Computed properties of Hf4Sn3 (P6/mmm)

This crystal was derived from Hf4Al3 (P6/mmm) by replacing Al by Sn.

The geometry is from PBEsol (VASP, 450 eV cutoff) under symmetry constraints. Values from the machine-learned potential PET-OMat-S follow a separate relaxation.

Computing times, on virtual CPUs of a shared server
Method | k-points | One run
PBEsol (VASP) | 8×8×7 | 3.5 min on 2 CPUs
PET-OMat-S | n/a | under 1 s on 1 CPU
One run is the wall time to compute the 7-atom cell from scratch, at fixed geometry with those k-points, plus any analysis of its bands, orbitals and charges, which differs between methods.

The density of states is a broadened average over interpolated bands, and can be 20% or more from the value at the Fermi level itself.

Property | PBEsol | PET-OMat-S
Formation energy (eV/atom) | −0.135 | −0.072
Volume per atom (Å³) | 21.43 | 22.34
Bulk modulus (GPa) | n/a | 108
Density of states at E_F (states/eV per atom) | 0.57 | n/a

It has no band gap in PBEsol, and the states at the Fermi level are mainly Hf d.

At 0 K, PET-OMat-S finds no imaginary vibration in a supercell of 56 atoms.

Hexagonal, P6/mmm (No. 191), with a = 5.737 Å, c = 5.263 Å
Sn 3f (0, 1/2, 0)
Hf 2e (0, 0, 0.261), 2d (1/3, 2/3, 1/2)